PtZnGe4N4 (P42/mcm)

PtZnGe4N4 was derived from PtZnC4N4 (P42/mcm) by replacing C by Ge.

We optimised the atoms and lattice with plane-wave HSE06 in our DFT code, keeping the symmetry. For comparison we relaxed it with r2SCAN (our DFT code) and r2SCAN+rVV10 (our DFT code).

Computing times, on virtual CPUs of a shared AMD EPYC server
Method | k-points | One run
HSE06 (our DFT code) | 4×4×2 | 68 s on 6 CPUs
r2SCAN (our DFT code) | 4×4×2 | 60 s on 2 CPUs
r2SCAN+rVV10 (our DFT code) | 4×4×2 | 36 s on 2 CPUs
HISS (our DFT code) | 3×3×2 | 56 s on 4 CPUs
One run is the wall time to compute the 20-atom cell from scratch, at fixed geometry with those k-points, plus any analysis of its bands, orbitals and charges, which differs between methods. Semilocal runs correct the energies, forces and stresses of HISS (our DFT code) for a coarse k-mesh, and a single run's time leaves them out.

A machine-learned potential finds that this structure, once disturbed, distorts and gains at least 458 meV per atom. Spin-orbit coupling is left out of the properties listed below, though the crystal holds Pt.

{"space_group": "P42/mcm (No. 132)", "abc_angstrom": [6.476, 6.476, 15.134], "angles": [90, 90, 90], "sites": [["Ge", "8o", 0.3136, 0.3136, 0.1086], ["N", "8o", 0.173, 0.173, 0.1735], ["Zn", "2b", 0, 0, 0.25], ["Pt", "2c", 0.5, 0.5, 0]]}

At 0 K, HSE06 finds it unstable, with imaginary vibration at the zone centre (down to 73i cm⁻¹). In HSE06 it is unstable against its elements.

Property | Method and value
Band gap (eV) | HSE06 gives 2.61, r2SCAN gives 1.82, r2SCAN+rVV10 gives 1.59
Formation energy (eV/atom) | HSE06 gives 0.966, r2SCAN gives 0.916, r2SCAN+rVV10 gives 0.965
Volume per atom (Å³) | HSE06 gives 31.73, r2SCAN gives 31.16, r2SCAN+rVV10 gives 29.63
Harmonic-mean electron mass (m_e) | r2SCAN+rVV10 gives 0.695

In HSE06 the gap is direct. The hybrid HISS in our DFT code disagrees on the harmonic-mean electron mass, giving 1.443 m_e. PBEsol in our DFT code disagrees on the harmonic-mean electron mass, giving 0.348 m_e. VdW-DF3-opt1 in the program Quantum ESPRESSO has no result, as its relaxation didn't settle in 14 steps. The machine-learned potential PET-OMAD-S+D3(BJ) has no result, as its relaxation didn't settle in 90 steps.